Relaxed structures: In2Ga2SSe3

Biaxial strain was applied to a sheet of In2Ga2SSe3 in its plane. Positive strain is tensile. Only the atoms relaxed in the strained cells.

A sheet of In2Ga2SSe3, relaxed in r2SCAN (VASP):
8
Lattice="6.6756 0 0 0 3.8589 0 0 0 18.1521" pbc="T T F"
Se 0.004 0 6.526
Se 3.342 1.929 6.53
Ga 2.228 0 7.656
Ga 5.569 1.929 7.654
In 2.24 0 10.279
In 5.56 1.929 10.276
S 3.344 1.929 11.45
Se 0.004 0 11.642

A sheet of In2Ga2SSe3, +1.2% biaxial strain in its plane, relaxed in r2SCAN (VASP):
8
Lattice="6.7567 0 0 0 3.9053 0 0 0 18.1521" pbc="T T F"
Se 0.006 0 6.548
Se 3.384 1.953 6.549
Ga 2.259 0 7.656
Ga 5.638 1.953 7.654
In 2.267 0 10.281
In 5.622 1.953 10.279
S 3.382 1.953 11.428
Se 0.002 0 11.617

A sheet of In2Ga2SSe3, +1.2% biaxial strain in its plane, relaxed in PBE (GPAW):
8
Lattice="6.8309 0 0 0 3.9475 0 0 0 18.1521" pbc="T T F"
Se 0.005 0 6.517
Se 3.42 1.974 6.517
Ga 2.282 0 7.649
Ga 5.698 1.974 7.647
In 2.294 0 10.297
In 5.685 1.974 10.295
S 3.42 1.974 11.447
Se 0.004 0 11.642

A sheet of In2Ga2SSe3, +2.4% biaxial strain in its plane, relaxed in r2SCAN (VASP):
8
Lattice="6.8368 0 0 0 3.9517 0 0 0 18.1521" pbc="T T F"
Se 0.009 0 6.569
Se 3.427 1.976 6.568
Ga 2.29 0 7.657
Ga 5.708 1.976 7.655
In 2.294 0 10.284
In 5.682 1.976 10.282
S 3.418 1.976 11.406
Se 6.836 0 11.591

A sheet of In2Ga2SSe3, +2.4% biaxial strain in its plane, relaxed in PBE (GPAW):
8
Lattice="6.9119 0 0 0 3.9943 0 0 0 18.1521" pbc="T T F"
Se 0.005 0 6.54
Se 3.461 1.997 6.537
Ga 2.31 0 7.648
Ga 5.764 1.997 7.648
In 2.324 0 10.299
In 5.749 1.997 10.298
S 3.461 1.997 11.424
Se 0.004 0 11.616

A sheet of In2Ga2SSe3, +4.8% biaxial strain in its plane, relaxed in r2SCAN (VASP):
8
Lattice="6.997 0 0 0 4.0443 0 0 0 18.1521" pbc="T T F"
Se 0.002 0 6.616
Se 3.499 2.022 6.607
Ga 2.335 0 7.657
Ga 5.828 2.022 7.659
In 2.363 0 10.288
In 5.819 2.022 10.288
S 3.507 2.022 11.359
Se 0.009 0 11.539

A sheet of In2Ga2SSe3, +4.8% biaxial strain in its plane, relaxed in PBE (GPAW):
8
Lattice="7.0739 0 0 0 4.0879 0 0 0 18.1521" pbc="T T F"
Se 0.006 0 6.587
Se 3.542 2.044 6.578
Ga 2.367 0 7.646
Ga 5.898 2.044 7.65
In 2.384 0 10.303
In 5.877 2.044 10.305
S 3.541 2.044 11.378
Se 0.005 0 11.565
